Crystal record: Hg4S3Te (R3m)

Hg4S3Te was derived from Cd4S3Te (R3m) by replacing Cd by Hg.

r2SCAN: meta-GGA DFT (our DFT code), gave the structure
PBEsol: plane-wave DFT (our DFT code), relaxed for itself
HISS+SOC: hybrid DFT (our DFT code), relaxed for itself
PET-OMAD-S: machine-learned potential, relaxed for itself

Computing times, on virtual CPUs of a shared AMD EPYC server
Method | k-points | One run
r2SCAN (our DFT code) | 6×6×6 | 80 s on 1 CPU
r2SCAN (VASP) | 6×6×6 | not given
PBEsol (our DFT code) | 6×6×6 | 45 s on 1 CPU
r2SCAN+SOC (our DFT code) | 6×6×6 | 2.2 min on 2 CPUs
HSE06 (our DFT code) | 4×4×4 | 2.4 min on 2 CPUs
HISS+SOC (our DFT code) | 4×4×4 | 2.8 min on 16 CPUs
PET-OMAD-S | n/a | under 1 s on 1 CPU
One run is the wall time to compute the 8-atom cell from scratch, at fixed geometry with those k-points, plus any analysis of its bands, orbitals and charges, which differs between methods. Semilocal runs correct the energies, forces and stresses of HSE06 (our DFT code) and HISS+SOC (our DFT code) for a coarse k-mesh, and a single run's time leaves them out.

The formation energy's elemental references include the S8 molecule. HISS is a doubly range-separated hybrid on PBE, with exact exchange only at middle range.

The crystal is trigonal (R3m). Its primitive cell in POSCAR format:
Hg4S3Te
1.0
-4.3 0 0
2.15 -3.7239 0
2.15 1.2413 14.1172
S Hg Te
3 4 1
Direct
0.8802 0.9401 0.8204
0.8968 0.4484 0.3452
0.3884 0.1942 0.5826
0.9997 0.9998 0.9995
0.5261 0.7631 0.2892
0.0186 0.5093 0.5279
0.5099 0.2549 0.7648
0.3921 0.696 0.0881

At 0 K, r2SCAN finds no imaginary vibration at the zone centre.

Property | r2SCAN | PBEsol | HISS+SOC | PET-OMAD-S
Formation energy (eV/atom) | −0.188 | −0.156 | n/a | −0.149
Volume per atom (Å³) | 28.26 | 27.48 | 27.28 | 27.43
Bulk modulus (GPa) | n/a | 53 | n/a | 52
Shear modulus (GPa) | n/a | 14 | n/a | 13
Debye temperature from elasticity (K) | n/a | 150 | n/a | 142
Highest TO phonon at Γ (cm⁻¹) | 273 | 274 | n/a | 280

It has no band gap in r2SCAN. It has none in HSE06 or HISS+SOC either. VdW-DF2 in the program VASP disagrees on the volume per atom, giving 32.39 Å³.